Orthorhombic MnInAl from first principles

The starting structure is that of Al2Cu (I4/mcm), with half of the Al replaced by In and Cu replaced by Mn in one ordered arrangement.

PBEsol: plane-wave DFT (VASP), gave the structure
PET-OMat-S: machine-learned potential, relaxed for itself

Computing times, on virtual CPUs of a shared server
Method | k-points | One run
PBEsol (VASP) | 9×9×9 | 3.2 min on 6 CPUs
PET-OMat-S | n/a | under 1 s on 1 CPU
One run is the wall time to compute the 6-atom cell from scratch, at fixed geometry with those k-points, plus any analysis of its bands, orbitals and charges, which differs between methods.

The density of states is a broadened average over interpolated bands, and can be 20% or more from the value at the Fermi level itself. The formation energy's elemental references include antiferromagnetic fcc Mn. Bulk MnInAl was computed with parallel spins. At its relaxed geometry under PBEsol, the lower of two antiparallel starts ends within 15 meV per magnetic atom, so the true order is left open.

The crystal is orthorhombic (Fmmm). Its primitive cell in POSCAR format:
MnInAl
1.0
-3.9126 2.3665 4.2072
-5.3439 0 0
-1.4313 -2.3664 4.2072
Al Mn In
2 2 2
Direct
0.2521 0.2521 0.7479
0.7479 0.7479 0.2521
0.25 0.25 0.25
0.75 0.75 0.75
0.2459 0.7541 0.2459
0.7541 0.2459 0.7541

Property | PBEsol | PET-OMat-S
Formation energy (eV/atom) | 0.009 | −0.011
Spin moment per atom (μB) | 0.48 | n/a
Volume per atom (Å³) | 17.73 | 18.42
Bulk modulus (GPa) | n/a | 86
Density of states at E_F (states/eV per atom) | 0.61 | n/a

It has no band gap in PBEsol, and the states at the Fermi level are mainly Mn d.

At 0 K, PET-OMat-S finds no imaginary vibration in a supercell of 48 atoms.